Relaxed structures: HfNbTi2O8

One point defect at a time was put into HfNbTi2O8: O vacancy (site 1 of 4); Ti vacancy (site 2 of 2). The perfect cell has 24 atoms. Its lattice was held, and the atoms relaxed.

A neutral O vacancy (site 1 of 4) in HfNbTi2O8 (Cmm2), 24-atom cell, spin-polarized, relaxed in PBEsol:
23
Lattice="0 6.6231 0 -6.6958 0 0 3.3479 -3.3115 6.0827" pbc="T T T"
O -4.614 3.262 0.04
O -2.082 3.262 0.04
Nb 0 0.02 1.61
O 0 2.009 1.581
Nb -3.348 3.095 1.561
O 0 4.649 1.587
O -3.348 5.47 1.586
O -1.364 0.08 3.038
O 1.364 0.08 3.038
O -4.654 3.251 2.988
O -2.042 3.251 2.988
Ti -3.348 -0.076 3.086
Ti 0 3.309 3.064
O 0 -1.959 4.423
O -3.348 -1.34 4.5
Ti 0 0.012 4.505
O -3.348 1.342 4.524
O 0 2.015 4.517
Ti -3.348 3.279 4.588
Hf 0 -3.277 6.044
O -2.07 -3.285 6.055
O 2.07 -3.285 6.055
Hf -3.348 0.018 6.07

A neutral Ti vacancy (site 2 of 2) in HfNbTi2O8 (Cmm2), 24-atom cell, spin-polarized, relaxed in PBEsol:
23
Lattice="0 6.6231 0 -6.6958 0 0 3.3479 -3.3115 6.0827" pbc="T T T"
Hf -0.009 3.235 0
O -4.708 3.166 0.223
O -2.012 3.177 0.215
Nb -3.354 3.424 1.448
O -0.014 4.629 1.523
O -3.371 5.348 1.535
O -0.02 1.951 1.615
Nb -0.037 -0.068 1.714
O -3.364 1.374 1.691
O -1.487 -0.003 2.854
O 1.434 0.005 2.851
Ti -3.387 0.043 3.09
O -4.685 3.303 3.123
O -2.045 3.305 3.122
Ti 0.008 3.214 3.179
O -0.012 -1.998 4.367
O -3.367 -1.337 4.437
O -3.365 1.316 4.529
O -0.012 2.099 4.571
Ti -3.333 3.3 4.584
Hf -0.007 -3.109 6.029
O -2.097 -3.256 6.052
O 2.072 -3.257 6.059
